Relaxed structures: YWAs3

Biaxial strain was applied to YWAs3 in the (001) plane. Positive strain is tensile. Indices refer to the conventional cell of the ordered crystal (P21/m). The atoms and the rest of the lattice relaxed, so that the only stress is the imposed one.

YWAs3 (P21/m), relaxed in WC (GPAW):
{"group": "P2_1/m", "cell": {"a": 7.312, "b": 4.215, "c": 10.027, "beta": 108.08}, "sites": [["As", "2e", 0.0603, 0.75, 0.6613], ["As", "2e", 0.3722, 0.25, 0.9356], ["As", "2e", 0.4135, 0.25, 0.335], ["W", "2e", 0.3858, 0.75, 0.8099], ["Y", "2e", 0.2283, 0.75, 0.4371]]}

YWAs3 (P21/m), -0.5% biaxial strain in the (001) plane, relaxed in r2SCAN (VASP):
{"group": "P2_1/m", "cell": {"a": 7.327, "b": 4.256, "c": 10.08, "beta": 107.66}, "sites": [["As", "2e", 0.0637, 0.75, 0.6636], ["As", "2e", 0.3747, 0.25, 0.9357], ["As", "2e", 0.4168, 0.25, 0.3353], ["W", "2e", 0.3862, 0.75, 0.8113], ["Y", "2e", 0.2255, 0.75, 0.4347]]}

YWAs3 (P21/m), -0.5% biaxial strain in the (001) plane, relaxed in PBEsol (VASP):
{"group": "P2_1/m", "cell": {"a": 7.273, "b": 4.196, "c": 10.043, "beta": 107.73}, "sites": [["As", "2e", 0.0596, 0.75, 0.6631], ["As", "2e", 0.3708, 0.25, 0.937], ["As", "2e", 0.4128, 0.25, 0.3346], ["W", "2e", 0.3854, 0.75, 0.8107], ["Y", "2e", 0.2286, 0.75, 0.4391]]}

YWAs3 (P21/m), -1% biaxial strain in the (001) plane, relaxed in r2SCAN (VASP):
{"group": "P2_1/m", "cell": {"a": 7.29, "b": 4.235, "c": 10.1, "beta": 107.33}, "sites": [["As", "2e", 0.0628, 0.75, 0.6647], ["As", "2e", 0.3722, 0.25, 0.937], ["As", "2e", 0.4166, 0.25, 0.335], ["W", "2e", 0.3855, 0.75, 0.812], ["Y", "2e", 0.2261, 0.75, 0.4363]]}

YWAs3 (P21/m), -1% biaxial strain in the (001) plane, relaxed in PBEsol (VASP):
{"group": "P2_1/m", "cell": {"a": 7.236, "b": 4.175, "c": 10.06, "beta": 107.32}, "sites": [["As", "2e", 0.0586, 0.75, 0.6648], ["As", "2e", 0.3682, 0.25, 0.9384], ["As", "2e", 0.4125, 0.25, 0.3343], ["W", "2e", 0.3847, 0.75, 0.8115], ["Y", "2e", 0.229, 0.75, 0.441]]}

YWAs3 (P21/m), -1.5% biaxial strain in the (001) plane, relaxed in r2SCAN (VASP):
{"group": "P2_1/m", "cell": {"a": 7.253, "b": 4.214, "c": 10.12, "beta": 107.02}, "sites": [["As", "2e", 0.0619, 0.75, 0.6657], ["As", "2e", 0.3696, 0.25, 0.9382], ["As", "2e", 0.4163, 0.25, 0.3345], ["W", "2e", 0.3848, 0.75, 0.8126], ["Y", "2e", 0.2267, 0.75, 0.4378]]}

YWAs3 (P21/m), -1.5% biaxial strain in the (001) plane, relaxed in PBEsol (VASP):
{"group": "P2_1/m", "cell": {"a": 7.2, "b": 4.154, "c": 10.077, "beta": 106.94}, "sites": [["As", "2e", 0.0576, 0.75, 0.6662], ["As", "2e", 0.3656, 0.25, 0.9398], ["As", "2e", 0.4122, 0.25, 0.3339], ["W", "2e", 0.3839, 0.75, 0.8122], ["Y", "2e", 0.2295, 0.75, 0.4428]]}

YWAs3 (P21/m), -1.5% biaxial strain in the (001) plane, relaxed in WC (GPAW):
{"group": "P2_1/m", "cell": {"a": 7.203, "b": 4.152, "c": 10.072, "beta": 106.84}, "sites": [["As", "2e", 0.0573, 0.75, 0.6661], ["As", "2e", 0.3643, 0.25, 0.9399], ["As", "2e", 0.4128, 0.25, 0.3341], ["W", "2e", 0.3832, 0.75, 0.8123], ["Y", "2e", 0.2295, 0.75, 0.4426]]}

YWAs3 (P21/m), -1.5% biaxial strain in the (001) plane, other dimensions held, relaxed in r2SCAN (VASP):
{"group": "P2_1/m", "cell": {"a": 7.253, "b": 4.214, "c": 10.044, "beta": 107.7}, "sites": [["As", "2e", 0.0602, 0.75, 0.6632], ["As", "2e", 0.367, 0.25, 0.9373], ["As", "2e", 0.4147, 0.25, 0.3329], ["W", "2e", 0.3842, 0.75, 0.8122], ["Y", "2e", 0.2278, 0.75, 0.4365]]}

YWAs3 (P21/m), -1.5% biaxial strain in the (001) plane, other dimensions held, relaxed in PBEsol (VASP):
{"group": "P2_1/m", "cell": {"a": 7.2, "b": 4.154, "c": 10.011, "beta": 107.87}, "sites": [["As", "2e", 0.0559, 0.75, 0.6628], ["As", "2e", 0.3627, 0.25, 0.9382], ["As", "2e", 0.4096, 0.25, 0.3314], ["W", "2e", 0.3838, 0.75, 0.8116], ["Y", "2e", 0.2314, 0.75, 0.4416]]}
